Relaxed structures: Zr6GaBi2

Films of Zr6GaBi2 with (10-10) faces were cut to different thicknesses. Each has the bulk's composition, and bare surfaces. Indices refer to the conventional cell of the ordered crystal (P-62m). The in-plane lattice was held at the bulk's, and all atoms relaxed.

The (10-10) surface of Zr6GaBi2 (P-62m), 6.6 Å film, relaxed in r2SCAN:
9
Lattice="7.7097 0 0 0 3.9936 0 0 0 18.2361" pbc="T T F"
Bi 0.057 1.997 6.756
Zr 5.468 0 6.874
Zr 2.918 1.997 7.476
Zr 0.754 0 9.118
Ga 3.697 0 9.118
Zr 5.647 1.997 9.118
Zr 2.918 1.997 10.76
Zr 5.468 0 11.362
Bi 0.057 1.997 11.48

The (10-10) surface of Zr6GaBi2 (P-62m), 6.6 Å film, relaxed in PBEsol:
9
Lattice="7.6635 0 0 0 3.9153 0 0 0 18.2361" pbc="T T F"
Bi 0.054 1.958 6.777
Zr 5.405 0 6.882
Zr 2.898 1.958 7.473
Zr 0.789 0 9.118
Ga 3.69 0 9.118
Zr 5.628 1.958 9.118
Zr 2.898 1.958 10.763
Zr 5.405 0 11.354
Bi 0.054 1.958 11.459

The (10-10) surface of Zr6GaBi2 (P-62m), 13.3 Å film, relaxed in r2SCAN:
18
Lattice="7.7097 0 0 0 3.9936 0 0 0 24.8731" pbc="T T F"
Bi 0.05 1.997 6.748
Zr 5.449 0 6.799
Zr 2.94 1.997 7.463
Zr 0.799 0 9.057
Ga 3.791 0 9.096
Zr 5.679 1.997 9.104
Zr 2.916 1.997 10.701
Bi 7.704 1.997 11.325
Zr 5.366 0 11.726
Zr 1.511 0 13.147
Bi 3.849 1.997 13.549
Zr 6.771 1.997 14.172
Zr 4.653 0 15.816
Ga 7.646 0 15.777
Zr 1.824 1.997 15.769
Zr 6.795 1.997 17.41
Zr 1.594 0 18.074
Bi 3.905 1.997 18.125

The (10-10) surface of Zr6GaBi2 (P-62m), 13.3 Å film, relaxed in PBEsol:
18
Lattice="7.6635 0 0 0 3.9153 0 0 0 24.8731" pbc="T T F"
Zr 5.366 0 6.826
Bi 0.04 1.958 6.766
Zr 2.908 1.958 7.488
Zr 0.817 0 9.073
Ga 3.783 0 9.127
Zr 5.671 1.958 9.113
Zr 2.898 1.958 10.729
Bi 0.001 1.958 11.324
Zr 5.338 0 11.734
Zr 1.507 0 13.139
Bi 3.833 1.958 13.549
Zr 6.73 1.958 14.144
Ga 7.614 0 15.746
Zr 4.649 0 15.8
Zr 1.839 1.958 15.76
Zr 6.74 1.958 17.385
Zr 1.535 0 18.047
Bi 3.871 1.958 18.107

The (10-10) surface of Zr6GaBi2 (P-62m), 19.9 Å film, relaxed in r2SCAN:
27
Lattice="7.7097 0 0 0 3.9936 0 0 0 31.5101" pbc="T T F"
Bi 0.056 1.997 6.727
Zr 5.457 0 6.778
Zr 2.947 1.997 7.442
Zr 0.802 0 9.037
Ga 3.796 0 9.075
Zr 5.683 1.997 9.084
Zr 2.919 1.997 10.679
Bi 7.706 1.997 11.303
Zr 5.367 0 11.705
Zr 1.513 0 13.12
Bi 3.846 1.997 13.529
Zr 6.779 1.997 14.16
Zr 4.661 0 15.755
Ga 7.698 0 15.755
Zr 1.83 1.997 15.755
Zr 6.779 1.997 17.35
Bi 3.846 1.997 17.981
Zr 1.513 0 18.39
Zr 5.367 0 19.806
Bi 7.706 1.997 20.207
Zr 2.919 1.997 20.831
Ga 3.796 0 22.435
Zr 5.683 1.997 22.426
Zr 0.802 0 22.473
Zr 2.947 1.997 24.068
Zr 5.457 0 24.732
Bi 0.056 1.997 24.783

The (10-10) surface of Zr6GaBi2 (P-62m), 19.9 Å film, relaxed in PBEsol:
27
Lattice="7.6635 0 0 0 3.9153 0 0 0 31.5101" pbc="T T F"
Zr 5.373 0 6.827
Bi 0.045 1.958 6.765
Zr 2.914 1.958 7.491
Zr 0.817 0 9.075
Ga 3.789 0 9.128
Zr 5.676 1.958 9.113
Zr 2.897 1.958 10.724
Bi 0.001 1.958 11.326
Zr 5.34 0 11.735
Zr 1.507 0 13.137
Bi 3.827 1.958 13.543
Zr 6.734 1.958 14.151
Zr 4.633 0 15.755
Ga 7.651 0 15.755
Zr 1.837 1.958 15.755
Zr 6.734 1.958 17.359
Bi 3.827 1.958 17.967
Zr 1.507 0 18.373
Zr 5.34 0 19.775
Bi 0.001 1.958 20.184
Zr 2.897 1.958 20.786
Zr 0.817 0 22.435
Ga 3.789 0 22.382
Zr 5.676 1.958 22.398
Zr 2.914 1.958 24.019
Zr 5.373 0 24.684
Bi 0.045 1.958 24.746
